Relaxed structures: Pb2FeNbO6

A uniaxial stress strained Pb2FeNbO6 along [001]. Positive strain is tensile. Indices refer to the conventional cell of the ordered crystal (P4/mmm). The atoms and the rest of the lattice relaxed, so that the only stress is the imposed one.

Pb2FeNbO6 (P4/mmm), -0.8% uniaxial strain along [001], spin-polarized, relaxed in PBEsol (VASP):
{"group": "P4/mmm", "cell": {"a": 3.959, "c": 7.856}, "sites": [["Fe", "1a", 0, 0, 0], ["Nb", "1b", 0, 0, 0.5], ["O", "2e", 0, 0.5, 0.5], ["O", "2f", 0, 0.5, 0], ["O", "2g", 0, 0, 0.2497], ["Pb", "2h", 0.5, 0.5, 0.2187]]}

Pb2FeNbO6 (P4/mmm), +0.8% uniaxial strain along [001], spin-polarized, relaxed in PBEsol (VASP):
{"group": "P4/mmm", "cell": {"a": 3.945, "c": 7.983}, "sites": [["Fe", "1a", 0, 0, 0], ["Nb", "1b", 0, 0, 0.5], ["O", "2e", 0, 0.5, 0.5], ["O", "2f", 0, 0.5, 0], ["O", "2g", 0, 0, 0.2521], ["Pb", "2h", 0.5, 0.5, 0.2185]]}

Pb2FeNbO6 (P4/mmm), +1.6% uniaxial strain along [001], spin-polarized, relaxed in PBEsol (VASP):
{"group": "P4/mmm", "cell": {"a": 3.941, "c": 8.047}, "sites": [["Fe", "1a", 0, 0, 0], ["Nb", "1b", 0, 0, 0.5], ["O", "2e", 0, 0.5, 0.5], ["O", "2f", 0, 0.5, 0], ["O", "2g", 0, 0, 0.2538], ["Pb", "2h", 0.5, 0.5, 0.2184]]}

Pb2FeNbO6 (P4/mmm), +1.6% uniaxial strain along [001], other dimensions held, spin-polarized, relaxed in PBEsol (VASP):
{"group": "P4/mmm", "cell": {"a": 3.952, "c": 8.047}, "sites": [["Fe", "1a", 0, 0, 0], ["Nb", "1b", 0, 0, 0.5], ["O", "2e", 0, 0.5, 0.5], ["O", "2f", 0, 0.5, 0], ["O", "2g", 0, 0, 0.2539], ["Pb", "2h", 0.5, 0.5, 0.2183]]}
